Relaxed structures: SiO2

Biaxial strain was applied to SiO2 in the (010) plane. Positive strain is tensile. The atoms and the rest of the lattice relaxed, so that the only stress is the imposed one.

SiO2 (C2/c), -1.6% biaxial strain in the (010) plane, relaxed in HSE06 (VASP):
{"group": "C2/c", "cell": {"a": 7.077, "b": 12.518, "c": 7.064, "beta": 119.9}, "sites": [["O", "4d", 0.25, 0.25, 0.5], ["O", "4e", 0, 0.367, 0.75], ["O", "8f", 0.0769, 0.1247, 0.0639], ["O", "8f", 0.2087, 0.4617, 0.4793], ["O", "8f", 0.2344, 0.3545, 0.1732], ["Si", "8f", 0.1833, 0.1412, 0.5698], ["Si", "8f", 0.2166, 0.4095, 0.96]]}

SiO2 (C2/c), -1.6% biaxial strain in the (010) plane, relaxed in PBEsol (VASP):
{"group": "C2/c", "cell": {"a": 7.067, "b": 12.544, "c": 7.051, "beta": 119.57}, "sites": [["O", "4d", 0.25, 0.25, 0.5], ["O", "4e", 0, 0.3634, 0.75], ["O", "8f", 0.0769, 0.1215, 0.0712], ["O", "8f", 0.1998, 0.4615, 0.4757], ["O", "8f", 0.2396, 0.3528, 0.174], ["Si", "8f", 0.1837, 0.1403, 0.5689], ["Si", "8f", 0.2159, 0.4094, 0.958]]}

SiO2 (C2/c), -1.6% biaxial strain in the (010) plane, relaxed in r2SCAN (VASP):
{"group": "C2/c", "cell": {"a": 7.035, "b": 12.494, "c": 7.023, "beta": 119.53}, "sites": [["O", "4d", 0.25, 0.25, 0.5], ["O", "4e", 0, 0.3637, 0.75], ["O", "8f", 0.0764, 0.1218, 0.0695], ["O", "8f", 0.2008, 0.4619, 0.4755], ["O", "8f", 0.2391, 0.3532, 0.1742], ["Si", "8f", 0.184, 0.1405, 0.569], ["Si", "8f", 0.2157, 0.409, 0.9582]]}

SiO2 (C2/c), -0.8% biaxial strain in the (010) plane, relaxed in HSE06 (VASP):
{"group": "C2/c", "cell": {"a": 7.135, "b": 12.473, "c": 7.121, "beta": 119.9}, "sites": [["O", "4d", 0.25, 0.25, 0.5], ["O", "4e", 0, 0.3684, 0.75], ["O", "8f", 0.0766, 0.1271, 0.0589], ["O", "8f", 0.2136, 0.4617, 0.4805], ["O", "8f", 0.2318, 0.3549, 0.1723], ["Si", "8f", 0.1823, 0.1418, 0.5714], ["Si", "8f", 0.2167, 0.409, 0.9605]]}

SiO2 (C2/c), -0.8% biaxial strain in the (010) plane, relaxed in PBEsol (VASP):
{"group": "C2/c", "cell": {"a": 7.124, "b": 12.5, "c": 7.108, "beta": 119.57}, "sites": [["O", "4d", 0.25, 0.25, 0.5], ["O", "4e", 0, 0.3646, 0.75], ["O", "8f", 0.0766, 0.1238, 0.0662], ["O", "8f", 0.2043, 0.4615, 0.4768], ["O", "8f", 0.2365, 0.353, 0.1728], ["Si", "8f", 0.1829, 0.1409, 0.5707], ["Si", "8f", 0.216, 0.4088, 0.9585]]}

SiO2 (C2/c), -0.8% biaxial strain in the (010) plane, relaxed in r2SCAN (VASP):
{"group": "C2/c", "cell": {"a": 7.092, "b": 12.449, "c": 7.08, "beta": 119.53}, "sites": [["O", "4d", 0.25, 0.25, 0.5], ["O", "4e", 0, 0.3648, 0.75], ["O", "8f", 0.076, 0.1239, 0.0648], ["O", "8f", 0.2049, 0.4618, 0.4763], ["O", "8f", 0.2365, 0.3534, 0.1731], ["Si", "8f", 0.1832, 0.141, 0.5707], ["Si", "8f", 0.2158, 0.4085, 0.9585]]}

SiO2 (C2/c), +0.8% biaxial strain in the (010) plane, relaxed in HSE06 (VASP):
{"group": "C2/c", "cell": {"a": 7.25, "b": 12.374, "c": 7.236, "beta": 119.9}, "sites": [["O", "4c", 0.25, 0.25, 0], ["O", "4e", 0, 0.3706, 0.25], ["O", "8f", 0.0762, 0.1317, 0.5501], ["O", "8f", 0.2223, 0.4617, 0.9817], ["O", "8f", 0.2282, 0.3557, 0.6708], ["Si", "8f", 0.1803, 0.1429, 0.0746], ["Si", "8f", 0.2169, 0.4079, 0.4612]]}

SiO2 (C2/c), +0.8% biaxial strain in the (010) plane, relaxed in PBEsol (VASP):
{"group": "C2/c", "cell": {"a": 7.239, "b": 12.407, "c": 7.223, "beta": 119.57}, "sites": [["O", "4c", 0.25, 0.25, 0], ["O", "4e", 0, 0.3669, 0.25], ["O", "8f", 0.076, 0.1285, 0.557], ["O", "8f", 0.213, 0.4615, 0.9782], ["O", "8f", 0.2319, 0.3536, 0.671], ["Si", "8f", 0.1812, 0.142, 0.0741], ["Si", "8f", 0.2161, 0.4076, 0.4592]]}

SiO2 (C2/c), +0.8% biaxial strain in the (010) plane, relaxed in r2SCAN (VASP):
{"group": "C2/c", "cell": {"a": 7.206, "b": 12.356, "c": 7.194, "beta": 119.53}, "sites": [["O", "4c", 0.25, 0.25, 0], ["O", "4e", 0, 0.3669, 0.25], ["O", "8f", 0.0755, 0.1283, 0.5558], ["O", "8f", 0.2133, 0.4619, 0.9776], ["O", "8f", 0.2321, 0.354, 0.6714], ["Si", "8f", 0.1815, 0.1421, 0.074], ["Si", "8f", 0.2159, 0.4073, 0.4592]]}

SiO2 (C2/c), +1.6% biaxial strain in the (010) plane, relaxed in HSE06 (VASP):
{"group": "C2/c", "cell": {"a": 7.308, "b": 12.316, "c": 7.293, "beta": 119.9}, "sites": [["O", "4c", 0.25, 0.25, 0], ["O", "4e", 0, 0.3712, 0.25], ["O", "8f", 0.0759, 0.1337, 0.5466], ["O", "8f", 0.2257, 0.4619, 0.981], ["O", "8f", 0.2278, 0.356, 0.6703], ["Si", "8f", 0.1793, 0.1434, 0.0762], ["Si", "8f", 0.2171, 0.4071, 0.4611]]}

SiO2 (C2/c), +1.6% biaxial strain in the (010) plane, relaxed in PBEsol (VASP):
{"group": "C2/c", "cell": {"a": 7.297, "b": 12.356, "c": 7.28, "beta": 119.57}, "sites": [["O", "4c", 0.25, 0.25, 0], ["O", "4e", 0, 0.3678, 0.25], ["O", "8f", 0.0757, 0.1308, 0.5527], ["O", "8f", 0.2171, 0.4616, 0.9784], ["O", "8f", 0.2303, 0.354, 0.6703], ["Si", "8f", 0.1803, 0.1426, 0.0757], ["Si", "8f", 0.2163, 0.4069, 0.4594]]}

SiO2 (C2/c), +1.6% biaxial strain in the (010) plane, relaxed in r2SCAN (VASP):
{"group": "C2/c", "cell": {"a": 7.263, "b": 12.307, "c": 7.251, "beta": 119.53}, "sites": [["O", "4c", 0.25, 0.25, 0], ["O", "4e", 0, 0.3677, 0.25], ["O", "8f", 0.0752, 0.1305, 0.5517], ["O", "8f", 0.2171, 0.4619, 0.9776], ["O", "8f", 0.2307, 0.3543, 0.6707], ["Si", "8f", 0.1806, 0.1426, 0.0756], ["Si", "8f", 0.216, 0.4066, 0.4594]]}

SiO2 (C2/c), +1.6% biaxial strain in the (010) plane, other dimensions held, relaxed in HSE06 (VASP):
{"group": "C2/c", "cell": {"a": 7.308, "b": 12.428, "c": 7.293, "beta": 119.9}, "sites": [["O", "4c", 0.25, 0.25, 0], ["O", "4e", 0, 0.3742, 0.25], ["O", "8f", 0.0762, 0.1345, 0.5446], ["O", "8f", 0.2252, 0.3573, 0.6703], ["O", "8f", 0.2297, 0.4617, 0.9845], ["Si", "8f", 0.1793, 0.1436, 0.0755], ["Si", "8f", 0.2175, 0.4083, 0.4624]]}

SiO2 (C2/c), +1.6% biaxial strain in the (010) plane, other dimensions held, relaxed in PBEsol (VASP):
{"group": "C2/c", "cell": {"a": 7.297, "b": 12.453, "c": 7.28, "beta": 119.57}, "sites": [["O", "4c", 0.25, 0.25, 0], ["O", "4e", 0, 0.3708, 0.25], ["O", "8f", 0.076, 0.132, 0.55], ["O", "8f", 0.2218, 0.4615, 0.9824], ["O", "8f", 0.2267, 0.3553, 0.6702], ["Si", "8f", 0.1803, 0.1428, 0.0751], ["Si", "8f", 0.2166, 0.4079, 0.4609]]}

SiO2 (C2/c), +1.6% biaxial strain in the (010) plane, other dimensions held, relaxed in r2SCAN (VASP):
{"group": "C2/c", "cell": {"a": 7.263, "b": 12.403, "c": 7.251, "beta": 119.53}, "sites": [["O", "4c", 0.25, 0.25, 0], ["O", "4e", 0, 0.3699, 0.25], ["O", "8f", 0.0754, 0.1308, 0.5509], ["O", "8f", 0.2195, 0.4618, 0.9794], ["O", "8f", 0.2298, 0.3553, 0.6709], ["Si", "8f", 0.1806, 0.1427, 0.075], ["Si", "8f", 0.2165, 0.4076, 0.4601]]}
